Computed properties of Cs2Ru4As3P (Amm2)

Cs2Ru4As3P was derived from CsRu2As2 (I4/mmm) by replacing 25% of the As by P in an ordered pattern.

Structure relaxed by r2SCAN in a DFT program. Relaxed separately: PBEsol and the machine-learned potential SevenNet-0.

Computing times, on virtual CPUs of a shared AMD EPYC server
Method | k-points | One run
r2SCAN | 6×6×6 | 2.6 min on 1 CPU
PBEsol | 6×6×6 | 1.7 min on 1 CPU
SevenNet-0 | n/a | under 1 s on 1 CPU
One run is the wall time to compute the 10-atom cell from scratch, at fixed geometry with those k-points, plus any analysis of its bands, orbitals and charges, which differs between methods.

r2SCAN: This metal's shear constants change too much with the k-mesh or smearing to give. The formation energy's elemental references include orthorhombic P. The density of states is a broadened average over interpolated bands, and can be 20% or more from the value at the Fermi level itself.

The crystal is orthorhombic (Amm2). Its primitive cell in JSON:
{"lattice_angstrom": [[-4.1029, 4.1029, 0.0], [-4.1017, -4.1017, 0.0], [2.0508, 2.0508, 7.1908]], "species": ["P", "As", "As", "As", "Ru", "Ru", "Ru", "Ru", "Cs", "Cs"], "fractional": [[0.0, 0.3232, 0.6464], [0.5, 0.8398, 0.6797], [0.5, 0.1642, 0.3284], [0.0, 0.664, 0.328], [0.752, 0.5006, 0.5053], [0.248, 0.0046, 0.5053], [0.752, 0.0046, 0.5053], [0.248, 0.5006, 0.5053], [0.0, 0.9989, 0.9979], [0.5, 0.4993, 0.9987]]}

Property | Method and value
Formation energy (eV/atom) | r2SCAN gives −0.567, PBEsol gives −0.440, SevenNet-0 gives −0.469
Volume per atom (Å³) | r2SCAN gives 24.20, PBEsol gives 23.17, SevenNet-0 gives 24.62
Bulk modulus (GPa) | r2SCAN gives 43, PBEsol gives 38, SevenNet-0 gives 39
Density of states within 0.4 eV of E_F (states/eV per atom) | r2SCAN gives 0.56, PBEsol gives 0.65

It has no band gap in r2SCAN, and the states at the Fermi level are mainly Ru d.

At 0 K, PBEsol finds no imaginary vibration at the zone centre. Its r2SCAN energy of mixing from CsRu2As2 and CsRu2P2 in the I4/mmm structure is −4 meV/atom.